MnFeCo2Si2 (Pmc21)

This crystal was derived from MnCoGe (Pnma) by making a 1 + 1 superlattice of Mn and Fe (010) planes, then replacing Ge by Si.

How was it computed?
VASP relaxed the cell in PBEsol, with PBE PAW potentials (Si, Mn_pv, Fe, Co), a 500 eV cutoff, Gaussian smearing of 0.1 eV. That geometry also served for r2SCAN (VASP). A copy was also relaxed with the machine-learned potential MACE-MPA-0.

Computing times, on virtual CPUs of a shared Intel Xeon server
Method | k-points | One run
PBEsol (VASP) | 8×5×4 | not given
r2SCAN (VASP) | 8×5×4 | not given
MACE-MPA-0 | n/a | under 1 s on 1 CPU
PBEsol+DMFT (w2dynamics) | 10×6×6 | 10 min on 16 CPUs
One run is the wall time to compute the 12-atom cell from scratch, at fixed geometry with those k-points, plus any analysis of its bands, orbitals and charges, which differs between methods. DMFT's k-points and times are for primitive cells, which can have fewer atoms, and one run covers its bands and all the iterations of its loop.

The formation energy's elemental references include antiferromagnetic fcc Mn. The spins were started parallel, and another order may lie lower.

Where are the atoms?
data_MnFeCo2Si2
_symmetry_space_group_name_H-M 'Pmc21'
_symmetry_Int_Tables_number 26
_cell_length_a 3.576
_cell_length_b 6.748
_cell_length_c 5.555
_cell_angle_alpha 90
_cell_angle_beta 90
_cell_angle_gamma 90
loop_
_atom_site_label
_atom_site_fract_x
_atom_site_fract_y
_atom_site_fract_z
Fe1 0.5 0.4358 0.4695
Mn1 0 0.066 0.5341
Co1 0.5 0.1898 0.8454
Co2 0 0.3077 0.1495
Si1 0.5 0.1312 0.2447
Si2 0 0.6219 0.2568

What does the calculation predict?
Method | Formation energy (eV/atom) | Spin moment per atom (μB) | Volume per atom (Å³) | Bulk modulus (GPa)
PBEsol | −0.475 | 0.90 | 11.17 | n/a
MACE-MPA-0 | −0.426 | n/a | 11.61 | 141
r2SCAN | n/a | 1.08 | n/a | n/a

It has no band gap in PBEsol, and the states at the Fermi level are mainly Co d and Fe d. Dynamical mean-field theory (PBEsol+DMFT in w2dynamics; U = 7.3 eV and J = 0.88 eV on Co d; U = 6.6 eV and J = 0.82 eV on Fe d; U = 6 eV and J = 0.76 eV on Mn d) describes the paramagnet at 600 K. Such results depend on U and J. The paramagnet is a bad metal, in which d electrons of Mn scatter too strongly to form quasiparticles, so it has no mass enhancement. It has unscreened d moments of up to 2.7 μB.

What is known of its stability?
At 0 K, MACE-MPA-0 finds no imaginary vibration in a supercell of 24 atoms.